Crystal record: YInSi2O7 (C2)

This crystal was derived from In2Si2O7 (C2/m) by replacing 50% of the In by Y in an ordered pattern.

The geometry is from PBE (VASP, 520 eV cutoff) under symmetry constraints. Single-point runs followed with the hybrid HSE06@PBE (GPAW). Values from the machine-learned potential SevenNet-l3i5 follow a separate relaxation.

Computing times, on virtual CPUs of a shared server
Method | k-points | One run
PBE (VASP) | 5×5×6 | not given
HSE06@PBE (GPAW) | 3×3×3 | 2 min on 4 CPUs
SevenNet-l3i5 | n/a | 1 s on 1 CPU
One run is the wall time to compute the 11-atom cell from scratch, at fixed geometry with those k-points, plus any analysis of its bands, orbitals and charges, which differs between methods.

The crystal is monoclinic (C2). Its primitive cell in extended XYZ format, in Å:
11
Lattice="3.4096 -4.4425 0.0354 3.4096 4.4425 0.0354 -1.0252 0 4.6512" pbc="T T T"
O 4.336 -1.328 3.708
O 1.458 -1.328 1.014
O 1.29 1.375 1.061
O 4.504 1.375 3.661
O 2.897 4.197 2.361
O 3.916 0.039 1.371
O 1.878 0.039 3.351
Si 1.067 -0.011 1.928
Si 4.727 -0.011 2.794
Y 3.41 1.758 0.035
In 3.41 -1.664 0.035

Y has 6 O at 2.23 to 2.39 Å; In has 6 O at 2.18 to 2.22 Å; Si has 4 O at 1.64 to 1.65 Å.

Property | Method and value
Band gap (eV) | PBE gives 3.48, HSE06@PBE gives 5.23
Formation energy (eV/atom) | PBE gives −2.748, SevenNet-l3i5 gives −2.729
Volume per atom (Å³) | PBE gives 12.84, SevenNet-l3i5 gives 12.86
Bulk modulus (GPa) | SevenNet-l3i5 gives 138
Harmonic-mean electron mass (m_e) | PBE gives 0.473
Harmonic-mean hole mass (m_e) | PBE gives 2.60

In PBE the gap is direct; the valence edge is mainly O p; the conduction edge is mainly In s and O s.

At 0 K, SevenNet-l3i5 finds no imaginary vibration in a supercell of 22 atoms. Its PBE energy of mixing from In2Si2O7 and Y2Si2O7 in the C2/m structure is +5 meV/atom.